Pb3Si3Ge2 (Pmm2)

This crystal was derived from Sn3Ge5 (Pmm2; itself made from Ge by substitution) by replacing Sn by Pb, then replacing 60% of the Ge by Si in an ordered pattern.

We optimised the atoms and lattice with plane-wave r2SCAN in our DFT code, keeping the symmetry. For comparison we relaxed it with PBEsol (our DFT code), the machine-learned potential PET-MAD-S 1.6 and BEEF-vdW (VASP).

Computing times, on virtual CPUs of a shared AMD EPYC server
Method | k-points | One run
r2SCAN (our DFT code) | 10×5×7 | 1.8 min on 1 CPU
PBEsol (our DFT code) | 10×5×7 | 77 s on 1 CPU
BEEF-vdW (VASP) | 10×5×7 | not given
r2SCAN+rVV10 (VASP) | 10×5×7 | not given
HSE06 (our DFT code) | 8×4×6 | 66 s on 6 CPUs
HSE12s (our DFT code) | 8×4×6 | 93 s on 6 CPUs
PET-MAD-S 1.6 | n/a | under 1 s on 1 CPU
One run is the wall time to compute the 8-atom cell from scratch, at fixed geometry with those k-points, plus any analysis of its bands, orbitals and charges, which differs between methods.

BEEF-vdW is a GGA with nonlocal correlation for dispersion forces, fitted with surface chemistry in mind. The density of states is a broadened average over interpolated bands, and can be 20% or more from the value at the Fermi level itself.

Property | r2SCAN | PBEsol | PET-MAD-S 1.6 | BEEF-vdW
Formation energy (eV/atom) | 0.281 | 0.312 | 0.285 | 0.340
Volume per atom (Å³) | 27.78 | 27.49 | 28.01 | 29.43
Bulk modulus (GPa) | n/a | 51 | 54 | n/a
Density of states within 0.4 eV of E_F (states/eV per atom) | 0.20 | 0.24 | n/a | 0.26
Shear modulus (GPa) | n/a | n/a | 23 | n/a
Debye temperature from elasticity (K) | n/a | n/a | 209 | n/a

It has no band gap in r2SCAN. It has none in HSE06 or HSE12s either.

At 0 K, r2SCAN finds no imaginary vibration at the zone centre. In r2SCAN it is unstable against its elements.

data_Pb3Si3Ge2
_symmetry_space_group_name_H-M 'Pmm2'
_symmetry_Int_Tables_number 25
_cell_length_a 4.13
_cell_length_b 8.635
_cell_length_c 6.233
_cell_angle_alpha 90
_cell_angle_beta 90
_cell_angle_gamma 90
loop_
_atom_site_label
_atom_site_fract_x
_atom_site_fract_y
_atom_site_fract_z
Si1 0 0 0.9705
Si2 0.5 0.2334 0.5229
Ge1 0 0.2237 0.7373
Pb1 0.5 0 0.2369
Pb2 0 0.5 0.9663
Pb3 0.5 0.5 0.3059